LuFeAl2O6 (R32)

LuFeAl2O6 was derived from LaYAl2O6 (R32; itself made from LaAlO3 by substitution) by replacing La by Lu, then replacing Y by Fe.

VASP relaxed the cell in PBE, with PBE PAW potentials (O, Al, Fe, Lu_3), a 520 eV cutoff, Gaussian smearing of 0.02 eV. That geometry also served for r2SCAN (VASP). A copy was also relaxed with the machine-learned potential SevenNet-0.

Computing times, on virtual CPUs of a shared server
Method | k-points | One run
PBE (VASP) | 6×6×6 | 2.7 min on 2 CPUs
r2SCAN (VASP) | 6×6×6 | 6.3 min on 2 CPUs
SevenNet-0 | n/a | under 1 s on 1 CPU
One run is the wall time to compute the 10-atom cell from scratch, at fixed geometry with those k-points, plus any analysis of its bands, orbitals and charges, which differs between methods.

A machine-learned potential finds that this structure, once disturbed, distorts and gains at least 45 meV per atom. PBE (VASP): With the Lu_3 pseudopotential, Lu's bonds to O and F come out up to about 1% shorter than in all-electron runs with the same functional, and volumes up to 4% smaller. Bulk LuFeAl2O6 was computed with parallel spins. At its relaxed geometry under PBE, one antiparallel start ends about 50 meV per magnetic atom lower, so the moment, gap and stability given are not the ground state's.

The crystal is trigonal (R32). Its primitive cell in POSCAR format:
LuFeAl2O6
1.0
-2.5798 -1.4895 4.2492
2.5798 -1.4895 4.2492
0 2.9789 4.2492
O Al Fe Lu
6 2 1 1
Direct
0.6181 0 0.3819
0 0.3819 0.6181
0.3819 0.6181 0
0.909 0.5 0.091
0.091 0.909 0.5
0.5 0.091 0.909
0.7524 0.7524 0.7524
0.2476 0.2476 0.2476
0 0 0
0.5 0.5 0.5

Band gap (eV): PBE gives 0.86, r2SCAN gives 1.20
Formation energy (eV/atom): PBE gives −2.613
Spin moment per atom (μB): PBE gives 0.50, r2SCAN gives 0.50
Volume per atom (Å³): PBE gives 9.80, SevenNet-0 gives 9.75

In PBE the valence edge is mainly O p; the conduction edge is mainly Fe d. In Quantum ESPRESSO, PBE gives a band gap of 1.00 eV.

At 0 K, SevenNet-0 finds it unstable, with imaginary vibration at the zone centre (down to 239i cm⁻¹).